Relaxed structures: Ti2GaAl

The amount of Ta in strained Ti2GaAl was varied, by putting it in place of one Ti atom in cells of 32, 16 and 8 atoms. In each cell the atoms and the lattice normal to the strained plane relaxed.

Ti2GaAl (Pmmm), under +1% of biaxial strain in the (001) plane ({100} on the underlying tetragonal axes), relaxed in PBE (VASP):
{"group": "Pmmm", "cell": {"a": 2.853, "b": 4.07, "c": 5.569}, "sites": [["Al", "1c", 0, 0, 0.5], ["Ga", "1a", 0, 0, 0], ["Ti", "2t", 0.5, 0.5, 0.2495]]}

Ta substituting for Ti in Ti2GaAl (Pmmm), under +1% of biaxial strain in the (001) plane ({100} on the underlying tetragonal axes), 6.25% Ta, relaxed in PBE (VASP):
{"group": "Imm2", "cell": {"a": 8.14, "b": 11.412, "c": 11.163}, "sites": [["Al", "8e", 0.2491, 0.3748, 0.9996], ["Al", "8e", 0.25, 0.375, 0.5002], ["Ga", "8e", 0.2487, 0.3746, 0.2506], ["Ga", "8e", 0.2499, 0.3751, 0.7498], ["Ta", "2a", 0, 0, 0.6245], ["Ti", "2a", 0, 0, 0.1253], ["Ti", "2a", 0, 0, 0.3745], ["Ti", "2a", 0, 0, 0.8748], ["Ti", "2b", 0, 0.5, 0.1251], ["Ti", "2b", 0, 0.5, 0.375], ["Ti", "2b", 0, 0.5, 0.6253], ["Ti", "2b", 0, 0.5, 0.8741], ["Ti", "4d", 0, 0.2493, 0.6253], ["Ti", "4d", 0, 0.2498, 0.1254], ["Ti", "4d", 0, 0.25, 0.8749], ["Ti", "4d", 0, 0.2501, 0.3746]]}

Ta substituting for Ti in Ti2GaAl (Pmmm), under +1% of biaxial strain in the (001) plane ({100} on the underlying tetragonal axes), 12.5% Ta, relaxed in PBE (VASP):
{"group": "Fmm2", "cell": {"a": 8.14, "b": 11.412, "c": 11.18}, "sites": [["Al", "16e", 0.2489, 0.1251, 0.6251], ["Ga", "16e", 0.2485, 0.1254, 0.3746], ["Ta", "4a", 0, 0, 0.0007], ["Ti", "4a", 0, 0, 0.2501], ["Ti", "4a", 0, 0, 0.5], ["Ti", "4a", 0, 0, 0.7509], ["Ti", "8c", 0, 0.2489, 0.9997], ["Ti", "8c", 0, 0.2499, 0.2502]]}

Ta substituting for Ti in Ti2GaAl (Pmmm), under +1% of biaxial strain in the (001) plane ({100} on the underlying tetragonal axes), 25% Ta, relaxed in PBE (VASP):
8
Lattice="2.8529 -4.0702 0 2.8529 4.0702 0 2.8529 0 5.601" pbc="T T T"
Ta 4.279 -2.035 1.407
Ti 4.279 2.035 1.4
Al 2.853 0 2.803
Al 5.706 0 2.803
Ti 4.279 -2.035 4.202
Ti 4.279 2.035 4.209
Ga 2.853 0 5.591
Ga 5.706 0 5.591
